Relaxed structures: Ir2Rh3

One point defect at a time was put into Ir2Rh3: Rh vacancy (site 1 of 3); Rh vacancy (site 3 of 3); Ir vacancy (next to 5 Ir and 7 Rh). The perfect cell has 30 atoms. Its lattice was held, and the atoms relaxed.

Ir2Rh3 (P-1), relaxed in r2SCAN:
{"group": "P-1", "cell": {"a": 3.816, "b": 6.033, "c": 6.038, "alpha": 90.05, "beta": 90.0, "gamma": 90.0}, "sites": [["Ir", "2i", 0.25, 0.25, 0.7476], ["Ir", "2i", 0.25, 0.4516, 0.3516], ["Rh", "2i", 0.2499, 0.6481, 0.952], ["Rh", "2i", 0.25, 0.8494, 0.5509], ["Rh", "2i", 0.25, 0.0515, 0.1487]]}

Ir2Rh3 (started in P-1), relaxed in PBEsol (doubtful: it relaxed to a cell whose proportions differ from the given one's by over 8%):
{"group": "P2_1/m", "cell": {"a": 6.003, "b": 3.801, "c": 6.008, "beta": 90.05}, "sites": [["Ir", "2e", 0.2498, 0.75, 0.748], ["Ir", "2e", 0.4513, 0.75, 0.3514], ["Rh", "2e", 0.0513, 0.75, 0.1488], ["Rh", "2e", 0.1505, 0.25, 0.4493], ["Rh", "2e", 0.3518, 0.25, 0.0482]]}

A neutral Rh vacancy (site 1 of 3) in Ir2Rh3 (P-1), 30-atom cell, relaxed in r2SCAN:
29
Lattice="6.0325 -3.8161 -0.0014 -0.0035 3.8161 6.0378 -6.036 -3.8161 6.0393" pbc="T T T"
Rh 0.316 -0.931 0.893
Ir 4.542 -2.852 1.531
Ir 2.742 -0.949 2.122
Rh 0.906 -2.858 2.714
Rh 0.898 0.978 2.693
Rh -0.911 -0.957 3.333
Ir -2.735 -2.858 3.915
Ir 3.302 -2.86 3.916
Ir 1.483 -4.783 4.508
Ir 1.511 -0.947 4.513
Rh -0.317 0.959 5.141
Rh -0.311 -2.89 5.165
Rh -2.143 -0.956 5.748
Rh -2.099 -4.763 5.771
Rh 3.899 -0.954 5.757
Rh 2.089 -2.899 6.31
Rh -3.934 -2.831 6.333
Rh 2.122 0.962 6.327
Rh 0.299 -0.975 6.938
Ir -1.504 -2.871 7.558
Ir -1.519 0.951 7.559
Ir -3.312 -0.967 8.162
Ir 2.717 -0.956 8.157
Rh 0.906 -2.9 8.711
Rh -0.882 -4.762 9.327
Rh -0.916 -0.961 9.38
Ir -2.721 -2.868 9.963
Ir -4.53 -0.945 10.544
Rh -0.312 -2.831 11.209

A neutral Rh vacancy (site 1 of 3) in Ir2Rh3 (P-1), 30-atom cell, relaxed in PBEsol (doubtful: it relaxed to a cell whose proportions differ from the given one's by over 8%):
29
Lattice="6.0029 -3.8013 -0.0013 -0.0034 3.8013 6.0075 -6.0063 -3.8013 6.0088" pbc="T T T"
Rh 0.312 -0.93 0.89
Ir 4.52 -2.84 1.519
Ir 2.725 -0.945 2.11
Rh 0.901 -2.847 2.701
Rh 0.894 0.973 2.682
Rh -0.906 -0.953 3.315
Ir -2.719 -2.848 3.897
Ir 3.289 -2.849 3.898
Ir 1.476 -4.764 4.49
Ir 1.501 -0.945 4.492
Rh -0.308 -2.876 5.135
Rh -0.314 0.954 5.114
Rh -2.09 -4.744 5.739
Rh -2.13 -0.952 5.718
Rh 3.881 -0.951 5.724
Rh 2.081 -2.884 6.283
Rh -3.914 -2.824 6.302
Rh 2.111 0.958 6.297
Rh 0.298 -0.969 6.904
Ir -1.495 -2.861 7.518
Ir -1.511 0.947 7.519
Ir -3.299 -0.964 8.118
Ir 2.703 -0.951 8.116
Rh 0.9 -2.886 8.672
Rh -0.879 -4.744 9.284
Rh -0.912 -0.956 9.329
Ir -2.706 -2.855 9.913
Ir -4.507 -0.942 10.495
Rh -0.311 -2.824 11.148

A neutral Rh vacancy (site 3 of 3) in Ir2Rh3 (P-1), 30-atom cell, relaxed in r2SCAN:
29
Lattice="6.0325 -3.8161 -0.0014 -0.0035 3.8161 6.0378 -6.036 -3.8161 6.0393" pbc="T T T"
Rh 0.317 -0.945 0.894
Ir 4.523 -2.861 1.522
Ir 2.714 -0.955 2.129
Rh 0.865 -2.905 2.7
Rh 0.914 0.962 2.714
Rh -0.917 -0.973 3.327
Ir -2.704 -2.888 3.913
Ir 3.298 -2.864 3.911
Ir 1.488 -4.781 4.514
Ir 1.51 -0.954 4.502
Rh -0.302 -2.892 5.103
Rh -0.312 0.952 5.14
Rh -2.099 -4.76 5.721
Rh -2.135 -0.961 5.758
Rh 3.905 -0.96 5.755
Rh -3.903 -2.869 6.334
Rh 2.105 -2.854 6.327
Rh 2.118 0.954 6.328
Rh 0.316 -4.763 6.929
Rh 0.263 -0.968 6.955
Ir -1.517 -2.842 7.585
Ir -1.515 0.941 7.572
Ir 2.694 -0.956 8.164
Ir -3.255 -0.945 8.189
Rh 0.872 -2.826 8.755
Rh -0.908 -4.75 9.358
Ir -2.698 -2.835 9.967
Ir -4.511 -0.951 10.547
Rh -0.318 -2.84 11.159

A neutral Rh vacancy (site 3 of 3) in Ir2Rh3 (P-1), 30-atom cell, relaxed in PBEsol (doubtful: it relaxed to a cell whose proportions differ from the given one's by over 8%):
29
Lattice="6.0029 -3.8013 -0.0013 -0.0034 3.8013 6.0075 -6.0063 -3.8013 6.0088" pbc="T T T"
Rh 0.313 -0.942 0.89
Ir 4.502 -2.851 1.511
Ir 2.699 -0.952 2.116
Rh 0.864 -2.889 2.689
Rh 0.908 0.957 2.701
Rh -0.911 -0.967 3.309
Ir -2.69 -2.875 3.895
Ir 3.284 -2.853 3.893
Ir 1.48 -4.763 4.492
Ir 1.502 -0.949 4.485
Rh -0.301 -2.878 5.081
Rh -0.31 0.95 5.113
Rh -2.09 -4.742 5.696
Rh -2.124 -0.957 5.725
Rh 3.887 -0.957 5.724
Rh -3.886 -2.857 6.303
Rh 2.095 -2.844 6.297
Rh 2.106 0.95 6.297
Rh 0.315 -4.745 6.896
Rh 0.265 -0.963 6.919
Ir -1.508 -2.833 7.542
Ir -1.506 0.938 7.531
Ir 2.681 -0.952 8.121
Ir -3.246 -0.941 8.145
Rh 0.87 -2.819 8.711
Rh -0.904 -4.733 9.31
Ir -2.685 -2.825 9.915
Ir -4.491 -0.946 10.497
Rh -0.315 -2.831 11.104

A neutral Ir vacancy (next to 5 Ir and 7 Rh) in Ir2Rh3 (P-1), 30-atom cell, relaxed in r2SCAN:
29
Lattice="6.0325 -3.8161 -0.0014 -0.0035 3.8161 6.0378 -6.036 -3.8161 6.0393" pbc="T T T"
Rh 0.309 -0.959 0.899
Ir 4.531 -2.858 1.523
Ir 2.729 -0.926 2.125
Rh 0.902 -2.872 2.712
Rh 0.949 0.995 2.73
Rh -0.901 -0.948 3.317
Ir -2.721 -2.891 3.882
Ir 3.311 -2.863 3.91
Ir 1.506 -4.777 4.532
Ir 1.499 -0.965 4.518
Rh -0.326 -2.86 5.133
Rh -0.31 0.949 5.136
Rh -2.128 -4.763 5.729
Rh 3.909 -0.947 5.739
Rh -2.159 -0.966 5.791
Rh 2.116 -2.874 6.345
Rh 2.116 0.95 6.328
Rh -3.928 -2.835 6.369
Rh 0.316 -4.755 6.937
Rh 0.283 -0.956 6.943
Ir -1.546 0.933 7.55
Ir -1.531 -2.847 7.563
Ir 2.715 -0.982 8.17
Rh 0.928 -2.891 8.749
Rh -0.959 -0.965 9.337
Rh -0.885 -4.771 9.362
Ir -2.724 -2.845 9.937
Ir -4.487 -0.938 10.534
Rh -0.304 -2.861 11.176

A neutral Ir vacancy (next to 5 Ir and 7 Rh) in Ir2Rh3 (P-1), 30-atom cell, relaxed in PBEsol (doubtful: it relaxed to a cell whose proportions differ from the given one's by over 8%):
29
Lattice="6.0029 -3.8013 -0.0013 -0.0034 3.8013 6.0075 -6.0063 -3.8013 6.0088" pbc="T T T"
Rh 0.306 -0.956 0.894
Ir 4.51 -2.847 1.513
Ir 2.713 -0.926 2.112
Rh 0.896 -2.86 2.699
Rh 0.939 0.987 2.715
Rh -0.897 -0.944 3.301
Ir -2.706 -2.876 3.868
Ir 3.296 -2.852 3.894
Ir 1.495 -4.758 4.509
Ir 1.492 -0.961 4.498
Rh -0.321 -2.85 5.108
Rh -0.308 0.946 5.11
Rh -2.114 -4.745 5.702
Rh 3.89 -0.943 5.708
Rh -2.144 -0.963 5.754
Rh 2.105 -2.864 6.314
Rh -3.908 -2.827 6.334
Rh 2.105 0.947 6.297
Rh 0.312 -4.737 6.904
Rh 0.283 -0.953 6.908
Ir -1.521 -2.836 7.523
Ir -1.535 0.93 7.511
Ir 2.701 -0.975 8.125
Rh 0.92 -2.876 8.707
Rh -0.884 -4.752 9.314
Rh -0.949 -0.961 9.291
Ir -2.71 -2.834 9.889
Ir -4.468 -0.936 10.484
Rh -0.303 -2.85 11.119
